TaPd9InGa (I4/mmm)

TaPd9InGa was built from TaPd9Ga2 (P4/mmm) by rearranging the Ga and Ta atoms into a pattern of space group I4/mmm, then replacing 50% of the Ga by In in an ordered pattern.

How was it computed?
Structure relaxed by r2SCAN in a DFT program. Also run on that structure: the hybrid HSE06. Relaxed separately: PBEsol and the machine-learned potential MACE-MPA-0.

Computing times, on virtual CPUs of a shared Intel Xeon server
Method | k-points | One run
r2SCAN | 6×6×6 | 2.2 min on 4 CPUs
PBEsol | 6×6×6 | 2.9 min on 2 CPUs
HSE06 | 6×6×6 | 4.1 min on 16 CPUs
HSE03 | 6×6×6 | 3.9 min on 16 CPUs
MACE-MPA-0 | n/a | under 1 s on 1 CPU
One run is the wall time to compute the 24-atom cell from scratch, at fixed geometry with those k-points, plus any analysis of its bands, orbitals and charges, which differs between methods.

HSE06 tends to make a metal's bands too wide and its moments too large, so a GGA is often nearer to measurement. The density of states is a broadened average over interpolated bands, and can be 20% or more from the value at the Fermi level itself.

What does the calculation predict?
Property | r2SCAN | HSE06 | PBEsol | MACE-MPA-0
Formation energy (eV/atom) | −0.505 | n/a | −0.513 | −0.491
Volume per atom (Å³) | 15.25 | n/a | 14.95 | 15.76
Bulk modulus (GPa) | n/a | n/a | n/a | 166
Density of states within 0.4 eV of E_F (states/eV per atom) | 0.39 | 0.22 | 0.44 | n/a

It has no band gap in r2SCAN, and the states at the Fermi level are mainly Pd d. It has none in HSE06 or HSE03 either.

What is known of its stability?
At 0 K, MACE-MPA-0 finds no imaginary vibration at the zone centre.

Where are the atoms?
Tetragonal, I4/mmm (No. 139), with a = 5.581 Å, c = 23.497 Å
Ga 2a (0, 0, 0), 2b (0, 0, 1/2)
In 4e (0, 0, 0.1650)
Ta 4e (0, 0, 0.3372)
Pd 8g (0, 1/2, 0.1662), 16m (0.255, 0.255, 0.0822), 4c (0, 1/2, 0), 8f (1/4, 1/4, 1/4)